Crystal record: NaBaVO4 (P3m1)

The starting structure is that of NaBaPO4 (P3m1), with P replaced by V.

Method
VASP relaxed the atoms and the lattice in PBE+U, with PBE PAW potentials (O, Na_pv, V_pv, Ba_sv_GW), a 520 eV cutoff, Gaussian smearing of 0.05 eV, U = 3.25 eV on V d and 5×5×3 k-points along the computed cell's own vectors. r2SCAN was run once at that geometry, with no U, from the same starting spins. The spins are collinear and spin–orbit coupling is left out, so no moment has an orbital part. An atom's moment is the part within a sphere round it, so the atoms' moments needn't add up to the cell's.

Computing times, on virtual CPUs of a shared Intel Xeon server
Method | k-points | Work | Runs | Total CPU time
PBE+U (VASP) | 5×5×3 | 1 cell of 14 atoms, relaxed | 5 | 2.4 h
r2SCAN (VASP) | 5×5×3 | 1 cell of 14 atoms, fixed geometry | 1 | 17 min
A total includes any relaxation, mostly from another method's geometry, and further runs for band edges, spin states, other properties or references, whose cells and meshes can differ.

A machine-learned potential finds that the relaxed structure, once disturbed, distorts and gains about 9 meV per atom or more. The PBE+U formation energy is against the pure elements, each relaxed by the same method but with no U on V. It includes the fitted corrections of Wang et al. (2021) that the Materials Project uses: −0.687 eV for each O and −1.700 eV for each V. In a test on known compounds, such values lay typically 0.05 eV per atom from measured enthalpies, and over 0.18 in one case of ten. It doesn't show whether the crystal is stable against other compounds.

Structure
The crystal is trigonal, P3m1 (No. 156), with a = 5.873 Å, c = 7.511 Å. These and the sites are of the conventional cell, and the computed one has 14 atoms.

Element | Site | Position | Spin moment in PBE+U (μB) | Spin moment in r2SCAN (μB)
O | 3d | 0.1727, 0.3455, 0.2097 | 0.00 | 0.00
O | 3d | 0.3502, 0.1751, 0.7987 | 0.00 | 0.00
O | 1b | 1/3, 2/3, 0.5217 | 0.00 | 0.00
O | 1c | 2/3, 1/3, 0.4789 | 0.00 | 0.00
Na | 1a | 0, 0, 0.9971 | 0.00 | 0.00
Na | 1b | 1/3, 2/3, 0.8187 | 0.00 | 0.00
V | 1b | 1/3, 2/3, 0.2931 | 0.00 | 0.00
V | 1c | 2/3, 1/3, 0.7101 | 0.00 | 0.00
Ba | 1a | 0, 0, 0.5108 | 0.00 | 0.00
Ba | 1c | 2/3, 1/3, 0.1444 | 0.00 | 0.00

Results
Net spin moment of the 14-atom cell: PBE+U gives 0.00 μB, r2SCAN gives 0.01 μB
Formation energy: PBE+U gives −2.740 eV/atom
Volume: PBE+U gives 16.02 Å³ per atom

In PBE+U the state given has no atom with a moment of 0.1 μB or more, and a gap at the computed k-points. Its spins started with sizes of 3 μB on V. The crystal was first relaxed from a start with parallel spins, and two other patterns of signs were then tried at that geometry. Both ended with much the same moments as the first. An order that wasn't tried may lie lower. The relaxation kept the symmetry of the atoms and their starting spins. Any distortions of under 0.02 Å were then averaged out.